Computed properties of HfMnRhGe (F-43m)

HfMnRhGe was derived from TiMnRhGe (F-43m) by replacing Ti by Hf.

We optimised the atoms and lattice with plane-wave r2SCAN in our DFT code, keeping the symmetry. For comparison we relaxed it with the hybrid HSE06 (our DFT code) and PBEsol (our DFT code).

Computing times, on virtual CPUs of a shared AMD EPYC server
Method | k-points | One run
r2SCAN (our DFT code) | 9×9×9 | 28 s on 1 CPU
r2SCAN (VASP) | 9×9×9 | not given
PBEsol (our DFT code) | 9×9×9 | 21 s on 1 CPU
MS2 (VASP) | 9×9×9 | not given
HSE06 (our DFT code) | 9×9×9 | 68 s on 4 CPUs
revPBE0 (our DFT code) | 4×4×4 | 37 s on 1 CPU
RPA@r2SCAN (VASP) | n/a | not given
One run is the wall time to compute the 4-atom cell from scratch, at fixed geometry with those k-points, plus any analysis of its bands, orbitals and charges, which differs between methods. Semilocal runs correct the energies, forces and stresses of revPBE0 (our DFT code) for a coarse k-mesh, and a single run's time leaves them out. The RPA's time for a cell covers about twenty starts of its program, on the primitive cell and several k-meshes, which count as one run.

The properties listed below are for a state with no moment on Mn. The formation energy's elemental references include antiferromagnetic fcc Mn.

Property | Method and value
Band gap (eV) | r2SCAN gives 0.31, HSE06 gives 0.91, PBEsol gives 0.15
Formation energy (eV/atom) | r2SCAN gives −0.438, HSE06 gives −0.334, PBEsol gives −0.515
Volume per atom (Å³) | r2SCAN gives 14.41, HSE06 gives 14.41, PBEsol gives 14.17
Bulk modulus (GPa) | r2SCAN gives 207, HSE06 gives 206, PBEsol gives 211
Harmonic-mean electron mass (m_e) | r2SCAN gives 1.835
Harmonic-mean hole mass (m_e) | r2SCAN gives 0.25

In r2SCAN the gap is indirect. revPBE0 typically makes a semiconductor's gap 0.6 eV too wide. The hybrid revPBE0 in our DFT code disagrees on the band gap, giving 1.59 eV. Local-orbital BLYP in the program SIESTA disagrees on the volume per atom, giving 15.53 Å³.

At 0 K, PBEsol finds no imaginary vibration at the zone centre. The RPA's numerical error is about 5 meV per atom in a crystal with a clear gap and 15 in one without, or at times three times that, so it doesn't resolve smaller differences. Its formation energies count from magnetic elements whose own energies can be 0.1 to 0.2 eV per atom off. In RPA@r2SCAN (VASP), at the r2SCAN geometry, this crystal's formation energy from the elements is −0.499 eV/atom.

The crystal is cubic (F-43m). Its primitive cell in JSON:
{"lattice_angstrom": [[0.0, 3.0658, 3.0658], [3.0658, 0.0, 3.0658], [3.0658, 3.0658, 0.0]], "species": ["Hf", "Mn", "Ge", "Rh"], "fractional": [[0.0, 0.0, 0.0], [0.75, 0.75, 0.75], [0.5, 0.5, 0.5], [0.25, 0.25, 0.25]]}